Monoclinic In2Al2P3Sb from first principles

The starting structure is that of AlP (F-43m), with 1/2 of the Al replaced by In and 1/4 of the P replaced by Sb in one ordered arrangement.

Structure relaxed by PBEsol in the program VASP. Also run on that structure: the hybrid HSE06 (PySCF). Relaxed separately: the machine-learned potential MACE-MPA-0.

Computing times, on virtual CPUs of a shared server
Method | k-points | One run
PBEsol (VASP) | 4×6×4 | not given
r2SCAN+rVV10 (VASP) | 4×6×4 | not given
HSE06 (PySCF) | 2×3×2 | 23 min on 1 CPU
MACE-MPA-0 | n/a | under 1 s on 1 CPU
One run is the wall time to compute the 8-atom cell from scratch, at fixed geometry with those k-points, plus any analysis of its bands, orbitals and charges, which differs between methods.

The formation energy's elemental references include orthorhombic P. The hardness isn't simulated, but is estimated as 0.151 times the shear modulus, by Teter's empirical rule. In tests on known covalent crystals, that was typically within 20% of the measured hardness, and at times 50% off. It leaves out the hardening of real samples by alloying, dopants and other defects.

The crystal is monoclinic (Pm). Its primitive cell in extended XYZ format, in Å:
8
Lattice="7.1298 0 0.0062 0 4.1146 0 -2.3706 0 6.7768" pbc="T T T"
Al 5.937 2.057 3.238
Al 2.407 0 3.388
P 0.009 0 2.668
P 2.373 0 5.805
P 3.576 2.057 2.631
In 6.99 0 0.146
In 3.681 2.057 0.055
Sb -1.186 2.057 5.816

At 0 K, PBEsol finds no imaginary vibration at the zone centre.

Property | Method and value
Band gap (eV) | PBEsol gives 0.03, HSE06 gives 0.72
Formation energy (eV/atom) | PBEsol gives −0.218, MACE-MPA-0 gives −0.261
Volume per atom (Å³) | PBEsol gives 24.86, MACE-MPA-0 gives 25.40
Bulk modulus (GPa) | PBEsol gives 64, MACE-MPA-0 gives 68
Vickers hardness estimate (GPa) | PBEsol gives 4.7, MACE-MPA-0 gives 4.2

The PBEsol gap is so narrow that the bands may be crossed or inverted. G0W0@PBE in the program VASP has no result, as it needs a gap in the underlying bands, and they have none. The tight-binding model GFN1-xTB has no result, as it failed a test of convergence.